Crystal record: Ti2MnIr2PdMg2 (P-4m2)

This crystal was derived from Ti2MnIr2PdAl2 (P-4m2) by replacing Al by Mg.

How was it computed?
We optimised the atoms and lattice with plane-wave r2SCAN in VASP, keeping the symmetry. For comparison we relaxed it with PBEsol (VASP) and the machine-learned potential PET-OMat-S.

Computing times, on virtual CPUs of a shared Intel Xeon server
Method | k-points | One run
r2SCAN (VASP) | 8×8×6 | not given
r2SCAN (GPAW) | 8×8×6 | 9.3 min on 8 CPUs
PBEsol (VASP) | 8×8×6 | not given
PET-OMat-S | n/a | under 1 s on 1 CPU
One run is the wall time to compute the 8-atom cell from scratch, at fixed geometry with those k-points, plus any analysis of its bands, orbitals and charges, which differs between methods.

r2SCAN tends to overstate a metal's moments. The formation energy's elemental references include antiferromagnetic fcc Mn. The density of states is a broadened average over interpolated bands, and can be 20% or more from the value at the Fermi level itself. The spins were started parallel, and another order may lie lower.

Where are the atoms?
data_Ti2MnIr2PdMg2
_symmetry_space_group_name_H-M 'P-4m2'
_symmetry_Int_Tables_number 115
_cell_length_a 4.405
_cell_length_b 4.405
_cell_length_c 6.254
_cell_angle_alpha 90
_cell_angle_beta 90
_cell_angle_gamma 90
loop_
_atom_site_label
_atom_site_fract_x
_atom_site_fract_y
_atom_site_fract_z
Mg1 0.5 0 0.2539
Ti1 0 0.5 0.2532
Mn1 0 0 0
Pd1 0.5 0.5 0.5
Ir1 0.5 0.5 0
Ir2 0 0 0.5

What does the calculation predict?
Property | Method and value
Formation energy (eV/atom) | r2SCAN gives −0.612, PBEsol gives −0.506, PET-OMat-S gives −0.524
Spin moment per atom (μB) | r2SCAN gives 0.37, PBEsol gives 0.12
Volume per atom (Å³) | r2SCAN gives 15.17, PBEsol gives 14.37, PET-OMat-S gives 14.90
Bulk modulus (GPa) | PET-OMat-S gives 121
Density of states at E_F (states/eV per atom) | r2SCAN gives 0.66, PBEsol gives 0.62

It has no band gap in r2SCAN.

What is known of its stability?
At 0 K, PET-OMat-S finds it unstable, with imaginary vibration in a supercell of 64 atoms (down to 83i cm⁻¹).